Relaxed structures: Ge5Si3

A uniaxial stress strained Ge5Si3 along [0001]. Positive strain is tensile. The atoms and the rest of the lattice relaxed, so that the only stress is the imposed one.

Ge5Si3 (P3m1), relaxed in PBEsol (GPAW):
{"group": "P3m1", "cell": {"a": 3.943, "c": 12.936}, "sites": [["Ge", "1a", 0, 0, 0.4074], ["Ge", "1a", 0, 0, 0.9107], ["Ge", "1b", "1/3", "2/3", 0.3409], ["Ge", "1c", "2/3", "1/3", 0.6536], ["Ge", "1c", "2/3", "1/3", 0.8447], ["Si", "1a", 0, 0, 0.0965], ["Si", "1a", 0, 0, 0.5926], ["Si", "1b", "1/3", "2/3", 0.1535]]}

Ge5Si3 (P3m1), -1.2% uniaxial strain along [0001], relaxed in PBEsol (GPAW):
{"group": "P3m1", "cell": {"a": 3.951, "c": 12.781}, "sites": [["Ge", "1a", 0, 0, 0.4069], ["Ge", "1a", 0, 0, 0.9103], ["Ge", "1b", "1/3", "2/3", 0.3414], ["Ge", "1c", "2/3", "1/3", 0.6531], ["Ge", "1c", "2/3", "1/3", 0.8452], ["Si", "1a", 0, 0, 0.097], ["Si", "1a", 0, 0, 0.5931], ["Si", "1b", "1/3", "2/3", 0.1529]]}

Ge5Si3 (P3m1), -2.4% uniaxial strain along [0001], relaxed in PBEsol (GPAW):
{"group": "P3m1", "cell": {"a": 3.961, "c": 12.625}, "sites": [["Ge", "1a", 0, 0, 0.4063], ["Ge", "1a", 0, 0, 0.9097], ["Ge", "1b", "1/3", "2/3", 0.342], ["Ge", "1c", "2/3", "1/3", 0.6525], ["Ge", "1c", "2/3", "1/3", 0.8458], ["Si", "1a", 0, 0, 0.0977], ["Si", "1a", 0, 0, 0.5937], ["Si", "1b", "1/3", "2/3", 0.1522]]}

Ge5Si3 (P3m1), -3.6% uniaxial strain along [0001], relaxed in PBEsol (GPAW):
{"group": "P3m1", "cell": {"a": 3.971, "c": 12.47}, "sites": [["Ge", "1a", 0, 0, 0.4058], ["Ge", "1a", 0, 0, 0.9091], ["Ge", "1b", "1/3", "2/3", 0.3427], ["Ge", "1c", "2/3", "1/3", 0.6517], ["Ge", "1c", "2/3", "1/3", 0.8465], ["Si", "1a", 0, 0, 0.0983], ["Si", "1a", 0, 0, 0.5944], ["Si", "1b", "1/3", "2/3", 0.1515]]}

Ge5Si3 (P3m1), -3.6% uniaxial strain along [0001], other dimensions held, relaxed in PBEsol (GPAW):
{"group": "P3m1", "cell": {"a": 3.943, "c": 12.47}, "sites": [["Ge", "1a", 0, 0, 0.406], ["Ge", "1a", 0, 0, 0.9094], ["Ge", "1b", "1/3", "2/3", 0.3423], ["Ge", "1c", "2/3", "1/3", 0.652], ["Ge", "1c", "2/3", "1/3", 0.8462], ["Si", "1a", 0, 0, 0.0982], ["Si", "1a", 0, 0, 0.5942], ["Si", "1b", "1/3", "2/3", 0.1517]]}
